Relaxed structures: Cu2GeSe3

A uniaxial stress strained Cu2GeSe3 along [100]. Positive strain is tensile. The atoms and the rest of the lattice relaxed, so that the only stress is the imposed one.

Cu2GeSe3 (Cc), relaxed in PBEsol (GPAW):
{"group": "Cc", "cell": {"a": 6.758, "b": 11.762, "c": 6.807, "beta": 109.31}, "sites": [["Cu", "4a", 0.4844, 0.247, 0.9953], ["Cu", "4a", 0.4979, 0.4164, 0.4993], ["Ge", "4a", 0.4746, 0.0873, 0.4789], ["Se", "4a", 0.1003, 0.0855, 0.3692], ["Se", "4a", 0.1122, 0.2481, 0.8642], ["Se", "4a", 0.1197, 0.4143, 0.3686]]}

Cu2GeSe3 (Cc), -1% uniaxial strain along [100], relaxed in PBEsol (GPAW):
{"group": "Cc", "cell": {"a": 6.69, "b": 11.808, "c": 6.801, "beta": 108.78}, "sites": [["Cu", "4a", 0.4854, 0.2466, 0.9958], ["Cu", "4a", 0.4992, 0.4163, 0.5004], ["Ge", "4a", 0.4748, 0.0874, 0.4789], ["Se", "4a", 0.0988, 0.0856, 0.3693], ["Se", "4a", 0.1116, 0.2481, 0.8635], ["Se", "4a", 0.1191, 0.4146, 0.3677]]}

Cu2GeSe3 (Cc), -0.5% uniaxial strain along [100], relaxed in PBEsol (GPAW):
{"group": "Cc", "cell": {"a": 6.724, "b": 11.785, "c": 6.804, "beta": 109.04}, "sites": [["Cu", "4a", 0.4849, 0.2468, 0.9955], ["Cu", "4a", 0.4985, 0.4164, 0.4999], ["Ge", "4a", 0.4747, 0.0874, 0.4789], ["Se", "4a", 0.0995, 0.0855, 0.3693], ["Se", "4a", 0.1119, 0.2481, 0.8639], ["Se", "4a", 0.1194, 0.4144, 0.3682]]}

Cu2GeSe3 (Cc), +0.5% uniaxial strain along [100], relaxed in PBEsol (GPAW):
{"group": "Cc", "cell": {"a": 6.791, "b": 11.74, "c": 6.811, "beta": 109.56}, "sites": [["Cu", "4a", 0.0028, 0.0835, 0.0013], ["Cu", "4a", 0.0162, 0.2528, 0.505], ["Ge", "4a", 0.0255, 0.4127, 0.021], ["Se", "4a", 0.3801, 0.0859, 0.1309], ["Se", "4a", 0.3875, 0.2518, 0.6354], ["Se", "4a", 0.399, 0.4145, 0.1308]]}

Cu2GeSe3 (Cc), +1% uniaxial strain along [100], relaxed in PBEsol (GPAW):
{"group": "Cc", "cell": {"a": 6.825, "b": 11.718, "c": 6.814, "beta": 109.82}, "sites": [["Cu", "4a", 0.0034, 0.0835, 0.0019], ["Cu", "4a", 0.0167, 0.2526, 0.5053], ["Ge", "4a", 0.0256, 0.4127, 0.021], ["Se", "4a", 0.3798, 0.086, 0.1304], ["Se", "4a", 0.3873, 0.2518, 0.6351], ["Se", "4a", 0.3983, 0.4145, 0.1308]]}

Cu2GeSe3 (Cc), +1% uniaxial strain along [100], relaxed in r2SCAN (VASP):
{"group": "Cc", "cell": {"a": 6.853, "b": 11.778, "c": 6.837, "beta": 109.69}, "sites": [["Cu", "4a", 0.0047, 0.0839, 0.003], ["Cu", "4a", 0.0154, 0.2513, 0.5041], ["Ge", "4a", 0.026, 0.413, 0.0216], ["Se", "4a", 0.3827, 0.0851, 0.1326], ["Se", "4a", 0.3875, 0.2497, 0.6329], ["Se", "4a", 0.3946, 0.4152, 0.1302]]}

Cu2GeSe3 (Cc), +1% uniaxial strain along [100], other dimensions held, relaxed in PBEsol (GPAW):
{"group": "Cc", "cell": {"a": 6.825, "b": 11.762, "c": 6.815, "beta": 109.49}, "sites": [["Cu", "4a", 0.0034, 0.0834, 0.0019], ["Cu", "4a", 0.0167, 0.2525, 0.5052], ["Ge", "4a", 0.0256, 0.4127, 0.0209], ["Se", "4a", 0.38, 0.0859, 0.1305], ["Se", "4a", 0.3872, 0.2517, 0.6351], ["Se", "4a", 0.3982, 0.4145, 0.1307]]}
